Trigonal In8PAs6Sb from first principles

In8PAs6Sb was built from Al8PAs6Sb (R3m; itself made from AlAs by substitution) by replacing Al by In.

How was it computed?
We optimised the atoms and lattice with plane-wave r2SCAN in our DFT code, keeping the symmetry. For comparison we relaxed it with PBEsol (our DFT code).

Computing times, on virtual CPUs of a shared AMD EPYC server
Method | k-points | One run
r2SCAN (our DFT code) | 7×7×7 | 3.9 min on 2 CPUs
PBEsol (our DFT code) | 7×7×7 | 2.1 min on 2 CPUs
LAK (VASP) | 7×7×7 | not given
TASK (VASP) | 7×7×7 | not given
HSE06 (our DFT code) | 4×4×4 | 77 s on 8 CPUs
PBEsol0 (our DFT code) | 4×4×4 | 92 s on 8 CPUs
One run is the wall time to compute the 16-atom cell from scratch, at fixed geometry with those k-points, plus any analysis of its bands, orbitals and charges, which differs between methods.

The formation energy's elemental references include orthorhombic P. For the thermal conductivity, force constants were fitted to randomly displaced supercells, with k-meshes of their own, for the phonons' Boltzmann equation with three-phonon, four-phonon and isotope scattering. The crystal is perfect, ordered and at its 0 K volume, and conduction and scattering by electrons are left out. With r2SCAN or PBEsol, half of about 90 measured crystals came within a fifth and nine in ten within a factor of 2, not counting the softest and most anharmonic, for which no value is given. Where a gap was too narrow for Born charges, long-range dipole forces are left out, which in tests changed a value by up to about 10%. A random alloy can conduct several times less than an ordered one, and tens of times less if its masses differ widely. A learned potential lacks long-range dipole forces, and is typically 10 to 25% from DFT.

Where are the atoms?
The crystal is trigonal (R3m). Its primitive cell in POSCAR format:
In8PAs6Sb
1.0
4.3405 0 0
-2.1703 -3.759 0
0 2.506 -28.3943
In P As Sb
8 1 6 1
Direct
0.998 0.996 0.9939
0.6234 0.2467 0.8701
0.2488 0.4975 0.7463
0.8762 0.7525 0.6287
0.5016 0.0033 0.5049
0.127 0.254 0.381
0.7525 0.5051 0.2576
0.3727 0.7453 0.118
0.9064 0.8127 0.7191
0.6545 0.3089 0.9634
0.2798 0.5597 0.8396
0.5327 0.0653 0.598
0.1581 0.3161 0.4742
0.7834 0.5669 0.3503
0.0291 0.0582 0.0873
0.4059 0.8118 0.2176

What does the calculation predict?
Method | Formation energy (eV/atom) | Volume per atom (Å³) | Mean lattice thermal conductivity at 300 K (W/(m K)) | Bulk modulus (GPa)
r2SCAN | −0.355 | 28.95 | 12.6 | n/a
PBEsol | −0.166 | 28.60 | 9.6 | 55

It has no band gap in r2SCAN.

What is known of its stability?
At 0 K, r2SCAN finds no imaginary vibration at the zone centre.